Relaxed structures: HfN

In HfN, one N atom in 16 was replaced by B, C or O. All runs used one cell of 32 atoms, in which the atoms and the lattice relaxed.

B substituting for N in HfN (Fm-3m), 1 in 16, relaxed in PBE:
{"group": "Im-3m", "cell": {"a": 9.131}, "sites": [["B", "2a", 0, 0, 0], ["Hf", "8c", 0.25, 0.25, 0.25], ["Hf", "12d", 0, 0.25, 0.5], ["Hf", "12e", 0, 0, 0.2492], ["N", "6b", 0, 0, 0.5], ["N", "24h", 0, 0.2519, 0.2519]]}
